Relaxed structures: InNbSe2Te2

In InNbSe2Te2, every In atom was replaced by Al, Sc, Ga or Y. Each began in the structure of InNbSe2Te2, and the atoms and the lattice relaxed within its symmetry.

InNbSe2Te2 (P-6m2), unstable to distortion according to a learned potential, relaxed in rev-vdW-DF2 (VASP):
{"group": "P-6m2", "cell": {"a": 3.746, "c": 12.598}, "sites": [["In", "1c", "1/3", "2/3", 0], ["Nb", "1f", "2/3", "1/3", 0.5], ["Se", "2i", "2/3", "1/3", 0.1378], ["Te", "2h", "1/3", "2/3", 0.357]]}

AlNbSe2Te2 (P-6m2), unstable to distortion according to a learned potential, relaxed in rev-vdW-DF2 (VASP):
{"group": "P-6m2", "cell": {"a": 3.63, "c": 12.577}, "sites": [["Al", "1c", "1/3", "2/3", 0], ["Nb", "1f", "2/3", "1/3", 0.5], ["Se", "2i", "2/3", "1/3", 0.1227], ["Te", "2h", "1/3", "2/3", 0.3522]]}

ScNbSe2Te2 (P-6m2), unstable to distortion according to a learned potential, relaxed in r2SCAN+D3(BJ) (VASP):
{"group": "P-6m2", "cell": {"a": 3.795, "c": 12.446}, "sites": [["Nb", "1f", "2/3", "1/3", 0.5], ["Sc", "1c", "1/3", "2/3", 0], ["Se", "2i", "2/3", "1/3", 0.122], ["Te", "2h", "1/3", "2/3", 0.3579]]}

ScNbSe2Te2 (P-6m2), unstable to distortion according to a learned potential, relaxed in rev-vdW-DF2 (VASP):
{"group": "P-6m2", "cell": {"a": 3.784, "c": 12.435}, "sites": [["Nb", "1f", "2/3", "1/3", 0.5], ["Sc", "1c", "1/3", "2/3", 0], ["Se", "2i", "2/3", "1/3", 0.1235], ["Te", "2h", "1/3", "2/3", 0.3561]]}

GaNbSe2Te2 (P-6m2), unstable to distortion according to a learned potential, relaxed in rev-vdW-DF2 (VASP):
{"group": "P-6m2", "cell": {"a": 3.651, "c": 12.438}, "sites": [["Ga", "1c", "1/3", "2/3", 0], ["Nb", "1f", "2/3", "1/3", 0.5], ["Se", "2i", "2/3", "1/3", 0.1276], ["Te", "2h", "1/3", "2/3", 0.3516]]}

YNbSe2Te2 (P-6m2), unstable to distortion according to a learned potential, relaxed in r2SCAN+D3(BJ) (VASP):
{"group": "P-6m2", "cell": {"a": 3.909, "c": 12.408}, "sites": [["Nb", "1f", "2/3", "1/3", 0.5], ["Se", "2i", "2/3", "1/3", 0.1332], ["Te", "2h", "1/3", "2/3", 0.3612], ["Y", "1c", "1/3", "2/3", 0]]}

YNbSe2Te2 (P-6m2), unstable to distortion according to a learned potential, relaxed in rev-vdW-DF2 (VASP):
{"group": "P-6m2", "cell": {"a": 3.896, "c": 12.37}, "sites": [["Nb", "1f", "2/3", "1/3", 0.5], ["Se", "2i", "2/3", "1/3", 0.1357], ["Te", "2h", "1/3", "2/3", 0.3595], ["Y", "1c", "1/3", "2/3", 0]]}

YNbSe2Te2 (P-6m2), held on the lattice of InNbSe2Te2, relaxed in r2SCAN+D3(BJ) (VASP):
{"group": "P-6m2", "cell": {"a": 3.745, "c": 12.633}, "sites": [["Nb", "1f", "2/3", "1/3", 0.5], ["Se", "2i", "2/3", "1/3", 0.1396], ["Te", "2h", "1/3", "2/3", 0.3587], ["Y", "1c", "1/3", "2/3", 0]]}

YNbSe2Te2 (P-6m2), held on the lattice of InNbSe2Te2, relaxed in rev-vdW-DF2 (VASP):
{"group": "P-6m2", "cell": {"a": 3.746, "c": 12.599}, "sites": [["Nb", "1f", "2/3", "1/3", 0.5], ["Se", "2i", "2/3", "1/3", 0.1414], ["Te", "2h", "1/3", "2/3", 0.3572], ["Y", "1c", "1/3", "2/3", 0]]}
